Relaxed structures: InGa6Sb7

One point defect at a time was put into InGa6Sb7: Ga vacancy (site 1 of 6); In-on-Ga antisite (site 1 of 6); Sb vacancy (site 1 of 7). The perfect cell has 28 atoms. Its lattice was held, and the atoms relaxed.

InGa6Sb7 (P1), relaxed in r2SCAN+D4:
28
Lattice="-6.8915 3.0864 0.0048 -1.3834 -6.1692 9.6377 6.8896 9.2552 -0.003" pbc="T T T"
In -0.002 0.006 0
In -0.003 6.177 0.001
Sb -2.15 1.639 0.738
Sb -2.15 7.81 0.739
Ga 2.764 3.094 1.389
Ga 2.763 9.265 1.39
Sb -6.186 1.468 2.171
Sb 0.704 4.552 2.167
Ga -1.397 3.084 2.821
Ga 5.494 6.169 2.817
Sb -3.452 4.633 3.441
Sb 3.439 7.718 3.437
Ga -5.494 3.081 4.148
Ga 1.396 6.166 4.144
Sb -0.691 1.491 4.82
Sb -0.692 7.662 4.821
Ga -2.784 -0.004 5.495
Ga 4.106 3.08 5.491
Sb -4.822 1.548 6.202
Sb 2.068 4.632 6.198
Ga -6.881 -0.001 6.823
Ga 0.01 3.084 6.819
Sb -2.086 -1.618 7.472
Sb -2.087 4.552 7.473
Ga -4.151 -3.075 8.249
Ga 2.739 0.009 8.245
Sb -6.124 -1.446 8.906
Sb 0.767 1.638 8.902

A neutral Ga vacancy (site 1 of 6) in InGa6Sb7 (P1), 28-atom cell, relaxed in r2SCAN:
27
Lattice="-6.926 3.0948 0.0022 -1.3876 -6.1883 9.688 6.9253 9.283 -0.0014" pbc="T T T"
Sb -2.248 8.031 0.493
Sb -2.167 1.627 0.751
Ga -4.083 6.264 1.349
Ga 2.736 9.252 1.341
Sb 0.709 4.604 2.134
Sb -6.24 1.44 2.2
Ga -1.372 3.102 2.836
Ga 5.47 6.123 2.769
Sb -3.445 4.683 3.45
Sb 3.448 7.749 3.457
Ga -5.476 3.085 4.187
Ga 1.4 6.185 4.176
Sb -0.656 1.5 4.864
Sb -0.708 7.691 4.866
Ga -2.795 0.025 5.519
Ga -2.78 6.118 5.64
Sb 2.04 4.617 6.251
Sb -4.712 1.687 6.354
Ga -6.833 0.083 6.858
Ga -0.036 3.057 6.987
Sb -2.066 -1.583 7.534
Sb -2.386 4.297 7.593
Ga -4.148 -3.081 8.282
Sb -6.184 -1.477 8.942
Sb 1.005 1.494 8.907
In -1.451 6.102 9.628
In -1.377 0.163 9.679

A neutral Ga vacancy (site 1 of 6) in InGa6Sb7 (P1), 28-atom cell, relaxed in PBEsol:
27
Lattice="-6.8973 3.0873 0.0027 -1.3822 -6.1724 9.6542 6.8962 9.2595 -0.0015" pbc="T T T"
Sb -2.245 8.067 0.418
Sb -2.156 1.617 0.751
Ga -4.052 6.269 1.323
Ga 2.728 9.205 1.318
Sb 0.709 4.604 2.111
Sb -6.207 1.421 2.196
Ga 5.435 6.1 2.747
Ga -1.364 3.1 2.828
Sb -3.427 4.688 3.434
Sb 3.432 7.734 3.453
Ga -5.442 3.075 4.178
Ga 1.39 6.168 4.164
Sb -0.651 1.497 4.849
Sb -0.718 7.665 4.851
Ga -2.798 0.045 5.509
Ga -2.776 6.086 5.652
Sb 2.016 4.593 6.239
Sb -4.683 1.73 6.387
Ga -6.8 0.096 6.821
Ga -0.052 3.033 6.988
Sb -2.058 -1.571 7.509
Sb -2.431 4.236 7.613
Ga -4.132 -3.076 8.254
Sb -6.164 -1.471 8.903
Sb 1.071 1.432 8.85
In -1.366 0.188 9.635
In -1.443 6.078 9.597

A neutral Ga vacancy (site 1 of 6) in InGa6Sb7 (P1), 28-atom cell, relaxed in r2SCAN+D4:
27
Lattice="-6.8915 3.0864 0.0048 -1.3834 -6.1692 9.6377 6.8896 9.2552 -0.003" pbc="T T T"
Sb -2.237 8.019 0.47
Sb -2.157 1.622 0.749
Ga -4.059 6.25 1.337
Ga 2.721 9.22 1.329
Sb 0.708 4.593 2.119
Sb -6.208 1.431 2.195
Ga -1.364 3.096 2.823
Ga 5.436 6.101 2.75
Sb -3.426 4.674 3.432
Sb 3.428 7.727 3.44
Ga -5.445 3.077 4.171
Ga 1.39 6.167 4.155
Sb -0.653 1.496 4.839
Sb -0.712 7.665 4.843
Ga -2.785 0.031 5.493
Ga -2.774 6.098 5.621
Sb 2.02 4.602 6.221
Sb -4.685 1.695 6.339
Ga -6.798 0.087 6.82
Ga -0.047 3.046 6.957
Sb -2.056 -1.577 7.494
Sb -2.398 4.271 7.567
Ga -4.129 -3.071 8.241
Sb 1.017 1.481 8.85
Sb -6.158 -1.473 8.895
In -1.369 0.169 9.626
In -1.449 6.082 9.582

A neutral In-on-Ga antisite (site 1 of 6) in InGa6Sb7 (P1), 28-atom cell, relaxed in r2SCAN:
28
Lattice="-6.926 3.0948 0.0022 -1.3876 -6.1883 9.688 6.9253 9.283 -0.0014" pbc="T T T"
In -0.008 6.166 0.016
Sb -2.158 1.646 0.738
Sb -2.145 7.75 0.855
Ga 2.769 3.066 1.445
Ga 2.767 9.325 1.416
Sb -6.232 1.498 2.16
Sb 0.714 4.548 2.191
Ga -1.403 3.083 2.837
Ga 5.547 6.192 2.848
Sb 3.466 7.726 3.432
Sb -3.478 4.609 3.48
Ga -5.549 3.079 4.159
Ga 1.41 6.185 4.161
Sb -0.681 7.689 4.84
Sb -0.698 1.497 4.854
Ga -2.789 -0.035 5.496
Ga 4.137 3.116 5.477
Sb -4.876 1.469 6.144
Sb 2.102 4.656 6.22
Ga 0.022 3.127 6.831
Ga -6.927 -0.031 6.865
Sb -2.089 -1.626 7.507
Sb -2.018 4.66 7.459
Ga -4.163 -3.081 8.291
In 2.75 0.007 8.3
Sb -6.128 -1.437 8.964
Sb 0.667 1.73 8.982
In -1.371 -6.149 9.676

A neutral In-on-Ga antisite (site 1 of 6) in InGa6Sb7 (P1), 28-atom cell, relaxed in PBEsol:
28
Lattice="-6.8973 3.0873 0.0027 -1.3822 -6.1724 9.6542 6.8962 9.2595 -0.0015" pbc="T T T"
In -0.007 6.147 0.014
Sb -2.146 1.641 0.736
Sb -2.132 7.729 0.852
Ga 2.755 3.057 1.439
Ga 2.758 9.299 1.412
Sb -6.201 1.494 2.152
Sb 0.712 4.537 2.183
Ga -1.397 3.076 2.829
Ga 5.524 6.18 2.838
Sb 3.453 7.707 3.421
Sb -3.462 4.597 3.469
Ga 1.37 -0.011 4.142
Ga 1.404 6.172 4.144
Sb -0.696 1.491 4.838
Sb -0.677 7.668 4.822
Ga -2.779 -0.032 5.479
Ga 4.115 3.113 5.458
Sb -4.856 1.467 6.124
Sb 2.092 4.646 6.199
Ga -6.902 -0.029 6.842
Ga 0.02 3.118 6.804
Sb -2.011 4.648 7.434
Sb -2.082 -1.622 7.481
Ga -4.147 -3.075 8.264
In 2.736 0.007 8.273
Sb -6.102 -1.434 8.933
Sb 0.663 1.725 8.95
In -1.368 -6.133 9.643

A neutral In-on-Ga antisite (site 1 of 6) in InGa6Sb7 (P1), 28-atom cell, relaxed in r2SCAN+D4:
28
Lattice="-6.8915 3.0864 0.0048 -1.3834 -6.1692 9.6377 6.8896 9.2552 -0.003" pbc="T T T"
In -0.009 6.147 0.016
Sb -2.147 1.643 0.736
Sb -2.135 7.728 0.854
Ga 2.754 3.056 1.437
Ga 2.753 9.298 1.409
Sb -6.201 1.494 2.151
Sb 0.709 4.534 2.181
Ga -1.398 3.075 2.826
Ga 5.519 6.174 2.833
Sb 3.447 7.704 3.412
Sb -3.463 4.595 3.465
Ga -5.523 3.072 4.139
Ga 1.402 6.168 4.138
Sb -0.697 1.491 4.83
Sb -0.68 7.665 4.815
Ga 4.113 3.109 5.446
Ga -2.777 -0.034 5.469
Sb -4.854 1.465 6.114
Sb 2.09 4.644 6.187
Ga -6.895 -0.03 6.831
Ga 0.02 3.119 6.793
Sb -2.011 4.647 7.42
Sb -2.081 -1.621 7.467
Ga -4.145 -3.072 8.249
In 2.733 0.007 8.257
Sb -6.099 -1.43 8.919
Sb 0.659 1.728 8.934
In -1.368 -6.129 9.625

A neutral Sb vacancy (site 1 of 7) in InGa6Sb7 (P1), 28-atom cell, relaxed in r2SCAN:
27
Lattice="-6.926 3.0948 0.0022 -1.3876 -6.1883 9.688 6.9253 9.283 -0.0014" pbc="T T T"
In -0.004 6.239 0.047
Sb -1.977 1.423 0.637
Sb -2.238 7.833 0.731
Ga -4.229 6.093 1.331
Ga 2.795 9.375 1.466
Sb -6.275 1.534 2.085
Sb 0.72 4.561 2.189
Ga -1.334 2.962 2.77
Ga 5.533 6.169 2.826
Sb -3.453 4.537 3.4
Sb 3.494 7.779 3.5
Ga 1.325 0.019 4.212
Ga 1.46 6.183 4.169
Sb -0.596 7.745 4.905
Sb -0.707 1.633 4.996
Ga 4.063 3.321 5.169
Ga -2.782 0.048 5.58
Sb 2.097 4.685 6.296
Sb -4.766 1.687 6.35
Ga -6.834 0.04 7.016
Ga -0.099 3.35 7.082
Sb -2.075 -1.593 7.563
Ga -4.122 -3.078 8.393
Ga 2.977 0.337 8.383
Sb -6.344 -1.713 8.971
Sb 0.751 1.739 9.023
In -1.651 5.369 9.042

A neutral Sb vacancy (site 1 of 7) in InGa6Sb7 (P1), 28-atom cell, relaxed in PBEsol:
27
Lattice="-6.8973 3.0873 0.0027 -1.3822 -6.1724 9.6542 6.8962 9.2595 -0.0015" pbc="T T T"
In -0.012 6.229 0.051
Sb -1.93 1.396 0.627
Sb -2.244 7.831 0.711
Ga -4.213 6.079 1.33
Ga 2.796 9.362 1.461
Sb -6.25 1.547 2.05
Sb 0.716 4.557 2.187
Ga -1.323 2.943 2.76
Ga -1.379 9.238 2.812
Sb -3.436 4.519 3.385
Sb 3.487 7.761 3.485
Ga 1.312 0.021 4.189
Ga 1.462 6.17 4.164
Sb -0.593 7.729 4.893
Sb -0.703 1.638 4.996
Ga 4.049 3.288 5.183
Ga -2.771 0.05 5.562
Sb -4.755 1.681 6.326
Sb 2.085 4.677 6.291
Ga -6.807 0.035 7.004
Ga -0.121 3.362 7.071
Sb -2.072 -1.589 7.541
Ga 2.974 0.359 8.317
Ga -4.109 -3.072 8.387
Sb -6.343 -1.727 8.958
Sb 0.743 1.74 8.997
In -1.638 5.327 8.957

A neutral Sb vacancy (site 1 of 7) in InGa6Sb7 (P1), 28-atom cell, relaxed in r2SCAN+D4:
27
Lattice="-6.8915 3.0864 0.0048 -1.3834 -6.1692 9.6377 6.8896 9.2552 -0.003" pbc="T T T"
In -0.003 6.223 0.047
Sb -1.955 1.412 0.631
Sb -2.232 7.816 0.722
Ga -4.21 6.075 1.327
Ga 2.783 9.348 1.457
Sb -6.245 1.534 2.067
Sb 0.715 4.549 2.18
Ga -1.327 2.948 2.756
Ga 5.505 6.15 2.81
Sb -3.434 4.522 3.385
Sb 3.478 7.757 3.482
Ga 1.313 0.024 4.187
Ga 1.457 6.163 4.152
Sb -0.594 7.719 4.883
Sb -0.704 1.638 4.98
Ga 4.047 3.293 5.163
Ga -2.768 0.052 5.553
Sb -4.746 1.684 6.318
Sb 2.084 4.665 6.27
Ga -6.801 0.039 6.984
Ga -0.126 3.366 7.053
Sb -2.067 -1.588 7.524
Ga 2.959 0.344 8.328
Ga -4.103 -3.07 8.355
Sb -6.321 -1.713 8.93
Sb 0.742 1.742 8.97
In -1.65 5.341 8.971
